Relaxed structures: NaSrRhF6

One point defect at a time was put into NaSrRhF6: F vacancy; Cu interstitial; O interstitial. The perfect cell has 27 atoms. Its lattice was held, and the atoms relaxed.

NaSrRhF6 (P312), relaxed in r2SCAN+D3(BJ):
{"group": "P312", "cell": {"a": 5.491, "c": 5.136}, "sites": [["F", "6l", 0.3683, 0.0387, 0.7792], ["Na", "1a", 0, 0, 0], ["Rh", "1e", "2/3", "1/3", 0], ["Sr", "1d", "1/3", "2/3", 0.5]]}

A neutral F vacancy in NaSrRhF6 (P312), 27-atom cell, spin-polarized, relaxed in HSE06:
26
Lattice="5.538 0 5.1605 -2.769 4.7961 5.1605 -2.769 -4.7961 5.1605" pbc="T T T"
F -0.76 -1.78 4
F -1.144 1.558 4.055
Na -2.738 -4.759 5.155
Rh 0.03 -3.177 5.157
Na -0.131 -0.059 5.201
Rh -2.777 1.621 5.181
F 0.858 -1.747 6.239
F 3.639 0.127 6.236
F 1.106 1.361 6.227
F -1.59 -3.165 6.294
F -1.999 0.201 6.309
F -1.897 3.006 6.301
Sr 0.21 2.994 7.578
Sr -2.868 -1.586 7.728
Sr 2.782 -1.553 7.733
F 1.689 -3.139 9.168
F -0.89 -1.805 9.163
F -3.56 0.205 9.222
F 1.917 0.247 9.197
F -1.103 1.647 9.187
F 1.96 3.043 9.226
Rh 0.015 -3.228 10.276
Na -0.02 -0.03 10.337
F 1.135 1.638 11.448
F -1.981 0.213 11.491
F 0.631 -1.613 11.71

A neutral F vacancy in NaSrRhF6 (P312), 27-atom cell, spin-polarized, relaxed in PBEsol:
26
Lattice="5.5098 0 5.1307 -2.7549 4.7716 5.1307 -2.7549 -4.7716 5.1307" pbc="T T T"
F -0.751 -1.766 3.912
F -1.142 1.585 4.031
Na -0.094 -0.047 5.097
Rh 2.773 1.555 5.132
Rh -2.765 1.604 5.175
F -1.581 -3.127 6.227
F 0.869 -1.725 6.177
F -1.954 0.172 6.269
F 3.715 0.211 6.294
F 1.137 1.261 6.273
F -1.878 2.995 6.286
Sr 0.257 2.987 7.499
Sr -2.888 -1.599 7.635
Sr 2.77 -1.523 7.656
F 1.668 -3.049 9.142
F -0.967 -1.864 9.136
F -3.527 0.195 9.12
F -1.073 1.648 9.091
F 1.91 0.218 9.16
F 1.899 3.036 9.227
Na -5.455 0.044 10.232
Na -0.043 -0.048 10.238
Rh -2.714 1.621 10.218
F -1.965 0.23 11.416
F 1.121 1.579 11.426
F 0.473 -1.608 11.727

A neutral F vacancy in NaSrRhF6 (P312), 27-atom cell, spin-polarized, relaxed in r2SCAN:
26
Lattice="5.5079 0 5.1627 -2.754 4.77 5.1627 -2.754 -4.77 5.1627" pbc="T T T"
F -0.701 -1.747 3.852
F -1.173 1.591 4.105
Na -0.136 -0.071 5.122
Rh 2.817 1.548 5.206
Rh -2.801 1.613 5.253
F 0.923 -1.733 6.121
F -1.554 -3.065 6.191
F -1.991 0.127 6.287
F 1.2 1.079 6.342
F 3.891 0.366 6.449
F -1.862 2.987 6.355
Sr 0.376 2.932 7.495
Sr -2.962 -1.664 7.64
Sr 2.774 -1.432 7.667
F -3.527 0.182 9.119
F -1.036 1.588 9.078
F -1.04 -1.958 9.221
F 1.852 0.255 9.235
F 1.72 -2.922 9.266
F 1.841 3.092 9.4
Rh -2.688 1.62 10.201
Na -0.079 -0.072 10.293
Na -5.391 0.066 10.298
F -1.985 0.226 11.43
F 1.074 1.558 11.531
F 0.257 -1.582 11.911

A neutral F vacancy in NaSrRhF6 (P312), 27-atom cell, spin-polarized, relaxed in r2SCAN+D3(BJ):
26
Lattice="5.4908 0 5.1365 -2.7454 4.7552 5.1365 -2.7454 -4.7552 5.1365" pbc="T T T"
F -0.703 -1.737 3.814
F -1.172 1.616 4.107
Na -0.125 -0.061 5.075
Rh 2.823 1.539 5.19
Rh -2.802 1.613 5.248
F -1.546 -3.058 6.147
F 0.922 -1.726 6.072
F -1.964 0.136 6.268
F 1.224 1.032 6.338
F -1.876 2.997 6.345
F 3.932 0.412 6.455
Sr 0.378 2.914 7.441
Sr -2.961 -1.675 7.577
Sr 2.765 -1.404 7.607
F -1.027 1.572 9.009
F -3.514 0.17 9.051
F 1.72 -2.889 9.216
F -1.055 -1.985 9.175
F 1.851 0.245 9.205
F 1.792 3.086 9.382
Rh -2.678 1.611 10.13
Na -0.086 -0.084 10.227
Na -5.37 0.068 10.223
F -1.981 0.222 11.362
F 1.056 1.529 11.494
F 0.225 -1.574 11.867

A neutral Cu interstitial in NaSrRhF6 (P312), 27-atom cell, spin-polarized, relaxed in HSE06:
28
Lattice="5.538 0 5.1605 -2.769 4.7961 5.1605 -2.769 -4.7961 5.1605" pbc="T T T"
F -0.537 1.606 3.137
F 1.964 0.192 3.879
F -0.551 -1.819 3.955
Na -0.011 0.132 4.892
Rh 2.722 1.556 5.085
Rh 0.069 -3.185 5.253
Na -2.846 -4.238 5.969
F 1.192 -1.781 6.039
F 1.019 1.772 6.064
F -1.416 -2.607 6.389
F 3.273 0.155 6.381
F -1.51 0.734 6.421
F -2.581 3.229 6.356
Sr -0.47 3.034 7.575
Sr 2.883 -1.9 7.803
Sr -2.515 -0.896 7.843
Cu 3.194 2.071 8.223
F 1.441 2.484 8.977
F -0.572 -1.736 9.092
F -1.255 1.115 9.136
F 1.684 -3.365 9.33
F 2.211 -0.174 9.482
F -3.799 0.145 9.685
Rh 2.574 1.559 10.448
Na 0.051 -0.082 10.527
F 0.755 -1.932 11.513
F -2.025 0.205 11.63
F 1.197 0.863 12.2

A neutral Cu interstitial in NaSrRhF6 (P312), 27-atom cell, spin-polarized, relaxed in PBEsol:
28
Lattice="5.5098 0 5.1307 -2.7549 4.7716 5.1307 -2.7549 -4.7716 5.1307" pbc="T T T"
F -0.514 1.58 3.088
F 1.943 0.201 3.827
F -0.506 -1.81 3.893
Na -0.024 0.131 4.876
Rh 2.7 1.555 5.054
Rh 0.081 -3.174 5.216
Na -2.839 -4.178 5.946
F 1.233 -1.765 5.966
F 0.992 1.781 6.035
F -1.394 -2.542 6.349
F -2.635 3.216 6.325
F 3.24 0.146 6.353
F -1.513 0.766 6.41
Sr -0.506 3.015 7.526
Sr 2.9 -1.893 7.74
Sr -2.522 -0.878 7.818
Cu 3.191 2.063 8.182
F 1.418 2.431 8.91
F -0.567 -1.708 9.026
F -1.239 1.072 9.064
F 1.676 -3.34 9.254
F 2.231 -0.206 9.44
F -3.801 0.119 9.662
Rh 2.549 1.544 10.383
Na 0.059 -0.077 10.48
F 0.751 -1.925 11.478
F -2.016 0.192 11.582
F 1.225 0.834 12.171

A neutral Cu interstitial in NaSrRhF6 (P312), 27-atom cell, spin-polarized, relaxed in r2SCAN:
28
Lattice="5.5079 0 5.1627 -2.754 4.77 5.1627 -2.754 -4.77 5.1627" pbc="T T T"
F -0.532 1.546 3.117
F 1.93 0.215 3.845
F -0.5 -1.816 3.918
Na -0.021 0.125 4.918
Rh 0.089 -3.172 5.26
Na -2.847 -4.163 6.023
F 1.234 -1.737 5.982
F 0.982 1.827 6.018
F -1.395 -2.537 6.392
F 3.216 0.172 6.413
F -1.512 0.775 6.45
F -2.699 3.231 6.375
Sr -0.536 3.018 7.56
Sr 2.897 -1.902 7.785
Sr -2.524 -0.885 7.871
Cu 3.174 2.038 8.219
F 1.408 2.433 8.923
F -0.513 -1.7 9.047
F -1.23 1.064 9.136
F 1.706 -3.372 9.335
F 2.234 -0.212 9.496
F -3.792 0.094 9.77
Rh -0.043 -3.207 10.234
Rh 2.53 1.55 10.441
Na 0.067 -0.095 10.546
F 0.786 -1.927 11.538
F -1.978 0.215 11.677
F 1.222 0.807 12.25

A neutral Cu interstitial in NaSrRhF6 (P312), 27-atom cell, spin-polarized, relaxed in r2SCAN+D3(BJ):
28
Lattice="5.4908 0 5.1365 -2.7454 4.7552 5.1365 -2.7454 -4.7552 5.1365" pbc="T T T"
F -0.538 1.537 3.111
F 1.914 0.223 3.802
F -0.515 -1.822 3.902
Na -0.022 0.118 4.895
Rh 0.092 -3.166 5.244
F 1.224 -1.71 5.934
Na -2.848 -4.144 6.016
F 0.974 1.855 5.954
F -1.389 -2.533 6.375
F 3.184 0.177 6.383
F -1.507 0.779 6.419
F -2.731 3.224 6.358
Sr -0.543 3.017 7.501
Sr 2.88 -1.902 7.736
Sr -2.512 -0.885 7.843
Cu 3.154 2.039 8.173
F 1.387 2.428 8.874
F -0.467 -1.685 8.966
F -1.221 1.06 9.09
F 1.716 -3.391 9.282
F 2.234 -0.214 9.442
F -3.768 0.055 9.768
Rh -0.036 -3.195 10.163
Rh 2.509 1.547 10.391
Na 0.077 -0.097 10.49
F 0.806 -1.925 11.468
F -1.936 0.229 11.64
F 1.222 0.787 12.208

A neutral O interstitial in NaSrRhF6 (P312), 27-atom cell, spin-polarized, relaxed in HSE06:
28
Lattice="5.538 0 5.1605 -2.769 4.7961 5.1605 -2.769 -4.7961 5.1605" pbc="T T T"
F -0.884 0.622 3.008
F 1.898 0.365 3.823
F -0.814 -1.93 4.124
O -1.331 2.002 4.629
Na 0.017 -0.068 5.024
Rh -2.834 1.709 5.441
F 3.391 0.102 5.953
F 1.06 1.64 6.173
F -1.53 -3.236 6.345
F 0.895 -1.783 6.265
F -2.048 0.316 6.518
F -2.285 3.124 6.659
Sr -2.814 -1.838 7.792
Sr 2.924 -1.325 7.797
Sr -0.036 3.218 7.788
F 1.616 -3.041 9.16
F -0.811 -1.617 9.157
F -1.076 1.566 9.231
F -3.527 0.049 9.353
F 2.021 0.325 9.425
F 1.829 3.024 9.473
Rh -0.062 -3.116 10.2
Na 2.732 -4.631 10.377
Na -0.011 -0.002 10.408
Rh -2.689 1.528 10.392
F 0.763 -1.82 11.466
F -1.871 0.149 11.559
F 1.037 1.556 11.617

A neutral O interstitial in NaSrRhF6 (P312), 27-atom cell, spin-polarized, relaxed in PBEsol:
28
Lattice="5.5098 0 5.1307 -2.7549 4.7716 5.1307 -2.7549 -4.7716 5.1307" pbc="T T T"
F -0.895 0.565 2.838
F 1.818 0.401 3.736
F -0.803 -1.913 4.112
O -1.229 1.987 4.677
Na -0.056 -0.023 4.996
Na -2.8 -4.62 5.249
Rh -2.796 1.705 5.439
F 3.312 0.029 5.803
F 1.087 1.631 6.145
F 0.896 -1.753 6.231
F -1.514 -3.193 6.334
F -2.031 0.299 6.55
F -2.302 3.125 6.691
Sr 2.949 -1.288 7.735
Sr -2.863 -1.876 7.807
Sr -0.036 3.192 7.751
F 1.586 -3.051 9.047
F -0.808 -1.578 9.1
F -1.063 1.562 9.193
F -3.505 0.071 9.324
F 2.051 0.308 9.383
F 1.878 3.016 9.365
Rh -0.077 -3.108 10.095
Na 0.021 0.006 10.363
Rh -2.67 1.532 10.353
F 0.779 -1.847 11.362
F -1.855 0.157 11.515
F 1.002 1.565 11.57

A neutral O interstitial in NaSrRhF6 (P312), 27-atom cell, spin-polarized, relaxed in r2SCAN:
28
Lattice="5.5079 0 5.1627 -2.754 4.77 5.1627 -2.754 -4.77 5.1627" pbc="T T T"
F -0.933 0.597 2.926
F 1.811 0.397 3.764
F -0.814 -1.921 4.125
O -1.24 1.997 4.726
Na -0.038 -0.047 5.01
Rh -2.792 1.711 5.485
F 3.344 0.031 5.846
F 1.07 1.61 6.181
F 0.887 -1.743 6.261
F -1.528 -3.219 6.357
F -2.017 0.328 6.611
F -2.32 3.16 6.716
Sr -2.834 -1.857 7.83
Sr 2.915 -1.289 7.78
Sr -0.037 3.194 7.793
F 1.598 -3.045 9.103
F -0.806 -1.567 9.16
F -1.045 1.555 9.249
F -3.508 0.04 9.373
F 1.871 3.003 9.436
F 2.057 0.292 9.483
Rh -0.074 -3.107 10.163
Na 2.712 -4.609 10.385
Na 0.018 0.001 10.426
Rh -2.668 1.52 10.408
F 0.781 -1.834 11.439
F -1.835 0.15 11.584
F 1.009 1.555 11.633

A neutral O interstitial in NaSrRhF6 (P312), 27-atom cell, spin-polarized, relaxed in r2SCAN+D3(BJ):
28
Lattice="5.4908 0 5.1365 -2.7454 4.7552 5.1365 -2.7454 -4.7552 5.1365" pbc="T T T"
F -0.949 0.603 2.899
F 1.786 0.4 3.728
F -0.818 -1.915 4.102
O -1.22 1.996 4.717
Na -0.047 -0.047 4.985
Rh -2.775 1.709 5.47
F 3.325 0.009 5.789
F 0.877 -1.729 6.234
F 1.07 1.597 6.157
F -1.528 -3.21 6.326
F -1.997 0.333 6.603
F -2.316 3.165 6.693
Sr 2.896 -1.281 7.736
Sr -2.829 -1.847 7.79
Sr -0.032 3.183 7.754
F 1.59 -3.046 9.036
F -0.8 -1.553 9.108
F -1.035 1.551 9.205
F -3.498 0.037 9.325
F 1.878 2.988 9.379
F 2.063 0.281 9.451
Rh -0.077 -3.102 10.1
Na 2.7 -4.593 10.328
Na 0.025 0.002 10.375
Rh -2.66 1.517 10.357
F 0.783 -1.834 11.374
F -1.82 0.152 11.531
F 1.007 1.546 11.586
